Crystal record: GdPd3Ga2 (P6/mmm)

The starting structure is that of TbNi3Ga2 (Cmmm), with Tb replaced by Gd, and Ni replaced by Pd.

Method
VASP relaxed the atoms and the lattice in PBE+U, with PBE PAW potentials (Ga_d, Pd, Gd), a 520 eV cutoff, Gaussian smearing of 0.1 eV, U = 6 eV on Gd f and 3×3×7 k-points along the computed cell's own vectors. The spins are collinear and spin–orbit coupling is left out, so no moment has an orbital part. An atom's moment is the part within a sphere round it, so the atoms' moments needn't add up to the cell's. In a test, a search of spin orders like the one below ended with antiparallel spins for three in four known antiferromagnets, and with parallel ones for seven in eight ferromagnets.

Computing times, on virtual CPUs of a shared server
Method | k-points | Work | Runs | Total CPU time
PBE+U (VASP) | 3×3×7 | 1 cell of 18 atoms, relaxed | 5 | 4.5 h
A total includes any relaxation, mostly from another method's geometry, and further runs for band edges, spin states, other properties or references, whose cells and meshes can differ.

A machine-learned potential finds that the relaxed structure, once disturbed, distorts and gains about 25 meV per atom or more. The PBE+U formation energy is against the pure elements, each relaxed by the same method, and has no fitted corrections. In a test on known compounds, such values lay typically 0.05 eV per atom from measured enthalpies, and over 0.18 in one case of ten. It doesn't show whether the crystal is stable against other compounds.

Structure
The crystal is hexagonal, P6/mmm (No. 191), with a = 9.664 Å, c = 4.096 Å. These and the sites are of the conventional cell, and the computed one has 18 atoms.

Element | Site | Position | Spin moment in PBE+U (μB)
Ga | 6k | 0, 0.3212, 1/2 | 0.00
Pd | 3f | 0, 1/2, 0 | 0.00
Pd | 6l | 0.1758, 0.3515, 0 | 0.00
Gd | 1a | 0, 0, 0 | 6.95
Gd | 2d | 1/3, 2/3, 1/2 | 6.94

Results
Net spin moment of the 18-atom cell: PBE+U gives 21.97 μB
Formation energy: PBE+U gives −0.735 eV/atom
Volume: PBE+U gives 18.40 Å³ per atom

In PBE+U the state given has parallel spins, and no gap or one of under 0.1 eV. Its spins started with sizes of 7 μB on Gd. The crystal was first relaxed from a start with parallel spins, and two other patterns of signs were then tried at that geometry. The first state is the one given. The nearest other had antiparallel spins that don't cancel, with a net moment of 7.49 μB for this cell, and lay 3 meV per atom of Gd above it. So small a difference leaves the true order open. The relaxation kept the symmetry of the atoms and their starting spins. Any distortions of under 0.02 Å were then averaged out. The crystal started in the space group Cmmm and ended in P6/mmm.